Computed properties of InAl5As3Sb3 (P3m1)

The starting structure is that of AlAs (F-43m), with 1/6 of the Al replaced by In and 1/2 of the As replaced by Sb in one ordered arrangement.

How was it computed?
We optimised the atoms and lattice with plane-wave r2SCAN in our DFT code, keeping the symmetry. We then ran the hybrid HSE06 (our DFT code) on the result.

Computing times, on virtual CPUs of a shared AMD EPYC server
Method | k-points | One run
r2SCAN (our DFT code) | 7×7×1 | 42 s on 1 CPU
rMGGAC (VASP) | 7×7×1 | not given
LAK (VASP) | 7×7×1 | not given
revM11 (VASP) | 4×4×1 | not given
HSE06 (our DFT code) | 4×4×1 | 65 s on 1 CPU
One run is the wall time to compute the 12-atom cell from scratch, at fixed geometry with those k-points, plus any analysis of its bands, orbitals and charges, which differs between methods.

Spin-orbit coupling is left out of the properties listed below, though the crystal holds Sb. For the thermal conductivity, force constants were fitted to randomly displaced supercells, with k-meshes of their own, for the phonons' Boltzmann equation with three-phonon, four-phonon and isotope scattering. The crystal is perfect, ordered and at its 0 K volume, and conduction and scattering by electrons are left out. With r2SCAN or PBEsol, half of about 90 measured crystals came within a fifth and nine in ten within a factor of 2, not counting the softest and most anharmonic, for which no value is given. A random alloy can conduct several times less than an ordered one, and tens of times less if its masses differ widely. A learned potential lacks long-range dipole forces, and is typically 10 to 25% from DFT.

Where are the atoms?
The crystal is trigonal (P3m1). Its primitive cell in extended XYZ format, in Å:
12
Lattice="4.2433 0 0 -2.1216 3.6748 0 0 0 20.8051" pbc="T T T"
Al 0 0 0.02
Al 0 2.45 3.641
Al 2.122 1.225 6.834
Al 0 0 10.46
Al 2.122 1.225 17.209
As 2.122 1.225 4.368
As 0 2.45 11.176
As 2.122 1.225 14.76
In 0 2.45 13.829
Sb 0 2.45 0.974
Sb 0 0 7.793
Sb 0 0 18.162

What is known of its stability?
At 0 K, r2SCAN finds no imaginary vibration at the zone centre.

What does the calculation predict?
Band gap (eV): r2SCAN gives 0.79, HSE06 gives 1.04
Formation energy (eV/atom): r2SCAN gives −0.375
Volume per atom (Å³): r2SCAN gives 27.03
Mean lattice thermal conductivity at 300 K (W/(m K)): r2SCAN gives 25.3

In r2SCAN the gap is direct; the valence edge is mainly Sb p; the conduction edge is mainly Al s and As s. revM11 typically makes a semiconductor's gap 4.3 eV too wide. The hybrid revM11 in the program VASP disagrees on the band gap, giving 5.18 eV. Local-orbital LDA in the program GPAW disagrees on the band gap, giving 0.23 eV.